Relaxed structures: Sn3Si5C8

Hydrostatic pressure was applied to Sn3Si5C8. The atoms and the lattice relaxed at each pressure.

Sn3Si5C8 (P3m1), unstable to distortion according to a learned potential, relaxed in r2SCAN+rVV10 (VASP):
{"group": "P3m1", "cell": {"a": 2.997, "c": 26.941}, "sites": [["C", "1a", 0, 0, 0.2542], ["C", "1a", 0, 0, 0.3527], ["C", "1a", 0, 0, 0.4105], ["C", "1a", 0, 0, 0.91], ["C", "1c", "2/3", "1/3", 0.1596], ["C", "1c", "2/3", "1/3", 0.2743], ["C", "1c", "2/3", "1/3", 0.3315], ["C", "1c", "2/3", "1/3", 0.7881], ["Si", "1a", 0, 0, 0.1835], ["Si", "1a", 0, 0, 0.7642], ["Si", "1a", 0, 0, 0.9774], ["Si", "1c", "2/3", "1/3", 0.0895], ["Si", "1c", "2/3", "1/3", 0.4359], ["Sn", "1a", 0, 0, 0.6643], ["Sn", "1c", "2/3", "1/3", 0.5349], ["Sn", "1c", "2/3", "1/3", 0.8693]]}

Sn3Si5C8 (P3m1), unstable to distortion according to a learned potential, relaxed in rev-vdW-DF2 (Quantum ESPRESSO):
{"group": "P3m1", "cell": {"a": 3.012, "c": 27.009}, "sites": [["C", "1a", 0, 0, 0.254], ["C", "1a", 0, 0, 0.3525], ["C", "1a", 0, 0, 0.4101], ["C", "1a", 0, 0, 0.9115], ["C", "1c", "2/3", "1/3", 0.1589], ["C", "1c", "2/3", "1/3", 0.2741], ["C", "1c", "2/3", "1/3", 0.3313], ["C", "1c", "2/3", "1/3", 0.788], ["Si", "1a", 0, 0, 0.183], ["Si", "1a", 0, 0, 0.7639], ["Si", "1a", 0, 0, 0.9794], ["Si", "1c", "2/3", "1/3", 0.0885], ["Si", "1c", "2/3", "1/3", 0.4361], ["Sn", "1a", 0, 0, 0.6634], ["Sn", "1c", "2/3", "1/3", 0.5356], ["Sn", "1c", "2/3", "1/3", 0.8697]]}

Sn3Si5C8 (P3m1), at 0.5 GPa, relaxed in r2SCAN+rVV10 (VASP):
{"group": "P3m1", "cell": {"a": 2.994, "c": 26.866}, "sites": [["C", "1a", 0, 0, 0.2541], ["C", "1a", 0, 0, 0.3528], ["C", "1a", 0, 0, 0.4108], ["C", "1a", 0, 0, 0.9102], ["C", "1c", "2/3", "1/3", 0.1593], ["C", "1c", "2/3", "1/3", 0.2743], ["C", "1c", "2/3", "1/3", 0.3316], ["C", "1c", "2/3", "1/3", 0.788], ["Si", "1a", 0, 0, 0.1832], ["Si", "1a", 0, 0, 0.764], ["Si", "1a", 0, 0, 0.9777], ["Si", "1c", "2/3", "1/3", 0.0891], ["Si", "1c", "2/3", "1/3", 0.4362], ["Sn", "1a", 0, 0, 0.6639], ["Sn", "1c", "2/3", "1/3", 0.5354], ["Sn", "1c", "2/3", "1/3", 0.8693]]}

Sn3Si5C8 (P3m1), at 0.5 GPa, relaxed in rev-vdW-DF2 (Quantum ESPRESSO):
{"group": "P3m1", "cell": {"a": 3.008, "c": 26.928}, "sites": [["C", "1a", 0, 0, 0.2539], ["C", "1a", 0, 0, 0.3526], ["C", "1a", 0, 0, 0.4103], ["C", "1a", 0, 0, 0.9118], ["C", "1c", "2/3", "1/3", 0.1586], ["C", "1c", "2/3", "1/3", 0.274], ["C", "1c", "2/3", "1/3", 0.3314], ["C", "1c", "2/3", "1/3", 0.7879], ["Si", "1a", 0, 0, 0.1827], ["Si", "1a", 0, 0, 0.7637], ["Si", "1a", 0, 0, 0.9799], ["Si", "1c", "2/3", "1/3", 0.088], ["Si", "1c", "2/3", "1/3", 0.4364], ["Sn", "1a", 0, 0, 0.6631], ["Sn", "1c", "2/3", "1/3", 0.536], ["Sn", "1c", "2/3", "1/3", 0.8697]]}

Sn3Si5C8 (P3m1), at 1 GPa, relaxed in r2SCAN+rVV10 (VASP):
{"group": "P3m1", "cell": {"a": 2.99, "c": 26.798}, "sites": [["C", "1a", 0, 0, 0.254], ["C", "1a", 0, 0, 0.3529], ["C", "1a", 0, 0, 0.411], ["C", "1a", 0, 0, 0.9104], ["C", "1c", "2/3", "1/3", 0.159], ["C", "1c", "2/3", "1/3", 0.2742], ["C", "1c", "2/3", "1/3", 0.3317], ["C", "1c", "2/3", "1/3", 0.7879], ["Si", "1a", 0, 0, 0.183], ["Si", "1a", 0, 0, 0.7639], ["Si", "1a", 0, 0, 0.978], ["Si", "1c", "2/3", "1/3", 0.0887], ["Si", "1c", "2/3", "1/3", 0.4365], ["Sn", "1a", 0, 0, 0.6636], ["Sn", "1c", "2/3", "1/3", 0.5357], ["Sn", "1c", "2/3", "1/3", 0.8694]]}

Sn3Si5C8 (P3m1), at 1 GPa, relaxed in rev-vdW-DF2 (Quantum ESPRESSO):
{"group": "P3m1", "cell": {"a": 3.003, "c": 26.852}, "sites": [["C", "1a", 0, 0, 0.2538], ["C", "1a", 0, 0, 0.3526], ["C", "1a", 0, 0, 0.4105], ["C", "1a", 0, 0, 0.9121], ["C", "1c", "2/3", "1/3", 0.1583], ["C", "1c", "2/3", "1/3", 0.2739], ["C", "1c", "2/3", "1/3", 0.3314], ["C", "1c", "2/3", "1/3", 0.7877], ["Si", "1a", 0, 0, 0.1825], ["Si", "1a", 0, 0, 0.7635], ["Si", "1a", 0, 0, 0.9804], ["Si", "1c", "2/3", "1/3", 0.0875], ["Si", "1c", "2/3", "1/3", 0.4367], ["Sn", "1a", 0, 0, 0.6627], ["Sn", "1c", "2/3", "1/3", 0.5366], ["Sn", "1c", "2/3", "1/3", 0.8697]]}

Sn3Si5C8 (P3m1), at 1.5 GPa, relaxed in r2SCAN+rVV10 (VASP):
{"group": "P3m1", "cell": {"a": 2.986, "c": 26.732}, "sites": [["C", "1a", 0, 0, 0.2539], ["C", "1a", 0, 0, 0.353], ["C", "1a", 0, 0, 0.4112], ["C", "1a", 0, 0, 0.9106], ["C", "1c", "2/3", "1/3", 0.1587], ["C", "1c", "2/3", "1/3", 0.2742], ["C", "1c", "2/3", "1/3", 0.3318], ["C", "1c", "2/3", "1/3", 0.7879], ["Si", "1a", 0, 0, 0.1828], ["Si", "1a", 0, 0, 0.7637], ["Si", "1a", 0, 0, 0.9783], ["Si", "1c", "2/3", "1/3", 0.0883], ["Si", "1c", "2/3", "1/3", 0.4367], ["Sn", "1a", 0, 0, 0.6634], ["Sn", "1c", "2/3", "1/3", 0.5362], ["Sn", "1c", "2/3", "1/3", 0.8694]]}

Sn3Si5C8 (P3m1), at 1.5 GPa, relaxed in rev-vdW-DF2 (Quantum ESPRESSO):
{"group": "P3m1", "cell": {"a": 2.999, "c": 26.781}, "sites": [["C", "1a", 0, 0, 0.2537], ["C", "1a", 0, 0, 0.3527], ["C", "1a", 0, 0, 0.4107], ["C", "1a", 0, 0, 0.9125], ["C", "1c", "2/3", "1/3", 0.1579], ["C", "1c", "2/3", "1/3", 0.2738], ["C", "1c", "2/3", "1/3", 0.3315], ["C", "1c", "2/3", "1/3", 0.7877], ["Si", "1a", 0, 0, 0.1822], ["Si", "1a", 0, 0, 0.7634], ["Si", "1a", 0, 0, 0.981], ["Si", "1c", "2/3", "1/3", 0.087], ["Si", "1c", "2/3", "1/3", 0.4369], ["Sn", "1a", 0, 0, 0.6625], ["Sn", "1c", "2/3", "1/3", 0.5368], ["Sn", "1c", "2/3", "1/3", 0.8698]]}
